Fe2Rh5Pt (I4/mmm)

The starting structure is a calculated one from the Alexandria database (agm005945575).

We optimised the atoms and lattice with plane-wave r2SCAN in VASP, keeping the symmetry. We then ran BLYP+SOC (VASP) on the result. For comparison we relaxed it with PBEsol (GPAW) and the machine-learned potential PET-OMat-S.

Computing times, on virtual CPUs of a shared AMD EPYC server
Method | k-points | One run
r2SCAN (VASP) | 9×9×9 | not given
r2SCAN (GPAW) | 9×9×9 | 8.3 min on 8 CPUs
PBEsol (GPAW) | 9×9×9 | 2.7 min on 8 CPUs
BLYP+SOC (VASP) | 9×9×9 | not given
OFR2 (VASP) | 9×9×9 | not given
TPSS (VASP) | 9×9×9 | not given
PET-OMat-S | n/a | under 1 s on 1 CPU
PBEsol+DMFT (w2dynamics) | 10×10×10 | not given
One run is the wall time to compute the 8-atom cell from scratch, at fixed geometry with those k-points, plus any analysis of its bands, orbitals and charges, which differs between methods. DMFT's k-points and times are for primitive cells, which can have fewer atoms, and one run covers its bands and all the iterations of its loop.

r2SCAN tends to overstate a metal's moments. The density of states is a broadened average over interpolated bands, and can be 20% or more from the value at the Fermi level itself. Bulk Fe2Rh5Pt was computed with parallel spins. At its relaxed geometry under PBEsol, the lower of two antiparallel starts ends within 15 meV per magnetic atom, so the true order is left open.

The crystal is tetragonal (I4/mmm). Its primitive cell in extended XYZ format, in Å:
8
Lattice="2.6871 -2.6871 3.7935 -2.6871 2.6871 3.7935 -2.6871 -2.6871 -3.7935" pbc="T T T"
Fe 0 -2.687 0
Fe -2.687 0 0
Rh 0 0 0
Rh -1.344 -1.344 1.897
Rh 1.344 -1.344 1.897
Rh -1.344 -1.344 -1.897
Rh -1.344 1.344 1.897
Pt 0 0 3.793

At 0 K, PET-OMat-S finds no imaginary vibration in a supercell of 64 atoms.

Property | Method and value
Formation energy (eV/atom) | r2SCAN gives −0.151, PBEsol gives −0.066, PET-OMat-S gives −0.067
Spin moment per atom (μB) | r2SCAN gives 1.04, PBEsol gives 0.94, BLYP+SOC gives 0.95
Volume per atom (Å³) | r2SCAN gives 13.69, PBEsol gives 13.46, PET-OMat-S gives 13.90
Bulk modulus (GPa) | PET-OMat-S gives 96
Density of states at E_F (states/eV per atom) | r2SCAN gives 0.74, PBEsol gives 0.99, BLYP+SOC gives 0.97

It has no band gap in r2SCAN, and the states at the Fermi level are mainly Rh d. Dynamical mean-field theory (PBEsol+DMFT in w2dynamics; U = 6.6 eV and J = 0.82 eV on Fe d; U = 4.5 eV and J = 0.67 eV on Rh d) describes the paramagnet at 600 K. Such results depend on U and J. The paramagnet is a bad metal, in which d electrons of Fe scatter too strongly to form quasiparticles, so it has no mass enhancement. It has unscreened d moments of up to 2.6 μB.